Computed properties of Mg3Pd4Hg2 (P-3m1)

Mg3Pd4Hg2 was modelled from Mg3Pd4In2 (P-3m1) by replacing In by Hg.

Method
r2SCAN: meta-GGA DFT (our DFT code), gave the structure
HSE06: hybrid DFT (our DFT code), relaxed for itself
PBEsol: plane-wave DFT (our DFT code), relaxed for itself
MACE-MPA-0: machine-learned potential, relaxed for itself

Computing times, on virtual CPUs of a shared Intel Xeon server
Method | k-points | One run
r2SCAN (our DFT code) | 8×8×4 | 96 s on 1 CPU
PBEsol (our DFT code) | 8×8×4 | 70 s on 1 CPU
LAK (VASP) | 8×8×4 | not given
MVS (VASP) | 8×8×4 | not given
HSE06 (our DFT code) | 8×8×4 | 73 s on 8 CPUs
HSEsol (our DFT code) | 8×8×4 | 69 s on 8 CPUs
MACE-MPA-0 | n/a | under 1 s on 1 CPU
One run is the wall time to compute the 9-atom cell from scratch, at fixed geometry with those k-points, plus any analysis of its bands, orbitals and charges, which differs between methods.

r2SCAN: This metal's shear constants change too much with the k-mesh or smearing to give. HSE06 tends to make a metal's bands too wide and its moments too large, so a GGA is often nearer to measurement. The density of states is a broadened average over interpolated bands, and can be 20% or more from the value at the Fermi level itself.

Structure
{"space_group": "P-3m1 (No. 164)", "abc_angstrom": [4.553, 4.553, 8.467], "angles": [90, 90, 120], "sites": [["Mg", "1a", 0, 0, 0], ["Mg", "2d", 0.3333, 0.6667, 0.4198], ["Pd", "2c", 0, 0, 0.3352], ["Pd", "2d", 0.3333, 0.6667, 0.1018], ["Hg", "2d", 0.6667, 0.3333, 0.2262]]}

Stability
At 0 K, MACE-MPA-0 finds almost no stiffness against one strain.

Properties
Property | Method and value
Formation energy (eV/atom) | r2SCAN gives −0.476, HSE06 gives −0.622, PBEsol gives −0.494, MACE-MPA-0 gives −0.469
Volume per atom (Å³) | r2SCAN gives 16.89, HSE06 gives 17.04, PBEsol gives 16.58, MACE-MPA-0 gives 17.64
Density of states at E_F (states/eV per atom) | r2SCAN gives 0.34, HSE06 gives 0.29, PBEsol gives 0.35
Highest phonon at Γ (cm⁻¹) | PBEsol gives 278, MACE-MPA-0 gives 244

It has no band gap in r2SCAN. It has none in HSE06 or HSEsol either.